Crystal record: Mo2O2I7Br (P1)

Mo2O2I7Br was built from WOBr4 (I4) by replacing 87.5% of the Br by I in an ordered pattern, then replacing W by Mo.

Structure relaxed by rVV10 in our DFT code. Relaxed separately: r2SCAN+rVV10 (our DFT code).

Computing times, on virtual CPUs of a shared AMD EPYC server
Method | k-points | One run
rVV10 (our DFT code) | 5×5×5 | 2 min on 2 CPUs
r2SCAN+rVV10 (our DFT code) | 5×5×5 | 1.9 min on 2 CPUs
One run is the wall time to compute the 12-atom cell from scratch, at fixed geometry with those k-points, plus any analysis of its bands, orbitals and charges, which differs between methods.

A machine-learned potential finds that this structure, once disturbed, distorts and gains at least 91 meV per atom. The formation energy's elemental references include the Br2 molecule and the I2 molecule. The density of states is a broadened average over interpolated bands, and can be 20% or more from the value at the Fermi level itself. The geometry comes from the rVV10 functional, which tends to make lattice constants too large, by up to about 3%. A review of the runs doubts the bulk modulus, shear modulus and density of states from r2SCAN+rVV10 (our DFT code), as this method may have relaxed the cell to another structure than the given one.

Triclinic, P1 (No. 1), with a = 7.160 Å, b = 7.206 Å, c = 7.602 Å, α = 74.6°, β = 74.5°, γ = 87.5°
O (0.004, 0.999, 0.725), (0.004, 0.999, 0.225)
I (0.658, 0.182, 0.015), (0.655, 0.184, 0.516), (0.803, 0.649, 0.112), (0.800, 0.650, 0.615), (0.347, 0.813, 0.434), (0.200, 0.350, 0.838), (0.197, 0.353, 0.335)
Br (0.323, 0.823, 0.939)
Mo (0.005, 0.997, 0.976), (0.003, 0.000, 0.476)

Formation energy (eV/atom): rVV10 gives −0.982, r2SCAN+rVV10 gives −0.915
Volume per atom (Å³): rVV10 gives 30.35, r2SCAN+rVV10 gives 29.89
Bulk modulus (GPa): r2SCAN+rVV10 gives 20
Density of states within 0.4 eV of E_F (states/eV per atom): rVV10 gives 0.59, r2SCAN+rVV10 gives 0.45
Shear modulus (GPa): r2SCAN+rVV10 gives 8

It has no band gap in rVV10, and the states at the Fermi level are mainly I p and Mo d. Local-orbital LDA in the program SIESTA disagrees on the volume per atom, giving 27.74 Å³.

At 0 K, rVV10 finds no imaginary vibration at the zone centre.